Relaxed structures: PtTe

A uniaxial stress strained PtTe along [1-100]. Positive strain is tensile. The atoms and the rest of the lattice relaxed, so that the only stress is the imposed one.

PtTe (R-3m), +1% uniaxial strain along [1-100], relaxed in PBE+D3(BJ) (VASP):
{"group": "C2/m", "cell": {"a": 6.942, "b": 3.951, "c": 6.905, "beta": 109.19}, "sites": [["Pt", "4i", 0.1291, 0.5, 0.8878], ["Te", "4i", 0.1016, 0, 0.3012]]}

PtTe (R-3m), +2% uniaxial strain along [1-100], relaxed in PBE+D3(BJ) (VASP):
{"group": "C2/m", "cell": {"a": 7.011, "b": 3.932, "c": 6.876, "beta": 109.08}, "sites": [["Pt", "4i", 0.1289, 0.5, 0.8879], ["Te", "4i", 0.1028, 0, 0.3008]]}

PtTe (R-3m), +3% uniaxial strain along [1-100], relaxed in PBE+D3(BJ) (VASP):
{"group": "C2/m", "cell": {"a": 7.08, "b": 3.913, "c": 6.85, "beta": 108.98}, "sites": [["Pt", "4i", 0.1286, 0.5, 0.8879], ["Te", "4i", 0.104, 0, 0.3003]]}

PtTe (R-3m), +3% uniaxial strain along [1-100], other dimensions held, relaxed in PBE+D3(BJ) (VASP):
{"group": "C2/m", "cell": {"a": 7.08, "b": 3.969, "c": 6.957, "beta": 109.83}, "sites": [["Pt", "4i", 0.1281, 0.5, 0.8891], ["Te", "4i", 0.1046, 0, 0.2959]]}
